Computed properties of Cr2Ru2Fe2InGa (P-4m2)

This crystal was derived from MnRuFeAl (F-43m) by replacing Mn by Cr, then replacing Al by Ga, then making a 1 + 1 superlattice of Ga and In (001) planes.

Method
PBEsol: plane-wave DFT (GPAW), gave the structure
r2SCAN+SOC: meta-GGA DFT (VASP), at the PBEsol geometry
SevenNet-0: machine-learned potential, relaxed for itself
r2SCAN: meta-GGA DFT (VASP), relaxed for itself

Computing times, on virtual CPUs of a shared Intel Xeon server
Method | k-points | One run
PBEsol (GPAW) | 9×9×7 | 3.3 min on 8 CPUs
r2SCAN+SOC (VASP) | 9×9×7 | not given
r2SCAN (VASP) | 9×9×7 | not given
SevenNet-0 | n/a | under 1 s on 1 CPU
PBEsol+DMFT (w2dynamics) | 10×10×8 | not given
One run is the wall time to compute the 8-atom cell from scratch, at fixed geometry with those k-points, plus any analysis of its bands, orbitals and charges, which differs between methods. DMFT's k-points and times are for primitive cells, which can have fewer atoms, and one run covers its bands and all the iterations of its loop.

The density of states is a broadened average over interpolated bands, and can be 20% or more from the value at the Fermi level itself. The spins were started parallel, and another order may lie lower.

Structure
The crystal is tetragonal (P-4m2). Its primitive cell in POSCAR format:
Cr2Ru2Fe2InGa
1.0
0 -4.1598 0
-4.1598 0 0
0 0 -5.9751
In Ga Cr Fe Ru
1 1 2 2 2
Direct
0.5 0.5 0
0 0 0.5
0 0 0
0.5 0.5 0.5
0 0.5 0.7367
0.5 0 0.2633
0.5 0 0.7351
0 0.5 0.2649

Stability
At 0 K, SevenNet-0 finds it unstable, with imaginary vibration at the zone centre (down to 45i cm⁻¹). In PBEsol it is unstable against its elements.

Properties
Property | PBEsol | r2SCAN+SOC | SevenNet-0 | r2SCAN
Formation energy (eV/atom) | 0.090 | n/a | −0.018 | n/a
Spin moment per atom (μB) | 0.27 | 0.82 | n/a | 0.98
Volume per atom (Å³) | 12.92 | n/a | 13.68 | n/a
Density of states within 0.4 eV of E_F (states/eV per atom) | 1.00 | 0.96 | n/a | 0.90

It has no band gap in PBEsol, and the states at the Fermi level are mainly Cr d and Fe d. Dynamical mean-field theory (PBEsol+DMFT in w2dynamics; U = 4.5 eV and J = 0.7 eV on Cr d; U = 6.6 eV and J = 0.82 eV on Fe d; U = 4.7 eV and J = 0.62 eV on Ru d) describes the paramagnet at 600 K. Such results depend on U and J. The paramagnet is a metal whose carriers scatter strongly off the large moments of Cr, so no mass enhancement is given. It has unscreened d moments of up to 2.1 μB.